Computed properties of NaAg3ZrSeS3 (R3m)

NaAg3ZrSeS3 was modelled from NaAg3ZrSe4 (P-43m) by replacing 75% of the Se by S in an ordered pattern.

We optimised the atoms and lattice with plane-wave HSE06, keeping the symmetry. For comparison we relaxed it with r2SCAN and the machine-learned potential MACE-MPA-0.

Computing times, on virtual CPUs of a shared AMD EPYC server
Method | k-points | One run
HSE06 | 4×4×4 | 75 s on 2 CPUs
r2SCAN | 4×4×4 | 47 s on 1 CPU
r2SCAN+rVV10 | 4×4×4 | 38 s on 1 CPU
Hartree-Fock | 3×3×3 | 2.1 min on 2 CPUs
MACE-MPA-0 | n/a | under 1 s on 1 CPU
One run is the wall time to compute the 9-atom cell from scratch, at fixed geometry with those k-points, plus any analysis of its bands, orbitals and charges, which differs between methods. Semilocal runs correct the energies, forces and stresses of Hartree-Fock for a coarse k-mesh, and a single run's time leaves them out.

The formation energy's elemental references include the S8 molecule.

Property | HSE06 | r2SCAN | MACE-MPA-0
Band gap (eV) | 2.27 | 1.68 | n/a
Formation energy (eV/atom) | −0.891 | −0.888 | −0.740
Volume per atom (Å³) | 26.43 | 25.93 | 26.67
Bulk modulus (GPa) | 31 | 34 | 32
Harmonic-mean electron mass (m_e) | n/a | 0.335 | n/a
Harmonic-mean hole mass (m_e) | n/a | 0.74 | n/a

In HSE06 the gap is indirect. Hartree-Fock typically makes a semiconductor's gap 5.9 eV too wide. Hartree-Fock in a DFT program disagrees on the band gap, giving 7.89 eV.

At 0 K, PBEsol in a DFT program finds no imaginary vibration at the zone centre, though Hartree-Fock in a DFT program finds it unstable, with imaginary vibration at the zone centre (down to 27i cm⁻¹).

The crystal is trigonal (R3m). Its primitive cell in extended XYZ format, in Å:
9
Lattice="6.1962 0.0178 -0.0178 0.0178 6.1962 0.0178 -0.0178 0.0178 6.1962" pbc="T T T"
Na 0.135 6.079 0.135
S 1.677 1.745 1.677
S 1.677 4.537 4.469
S 4.469 4.537 1.677
Se 4.559 1.655 4.559
Zr 3.082 3.132 3.082
Ag 6.185 3.165 3.05
Ag 3.05 0.029 3.05
Ag 3.05 3.165 6.185

Na has 3 S at 2.89 and 1 Se at 3.01 Å.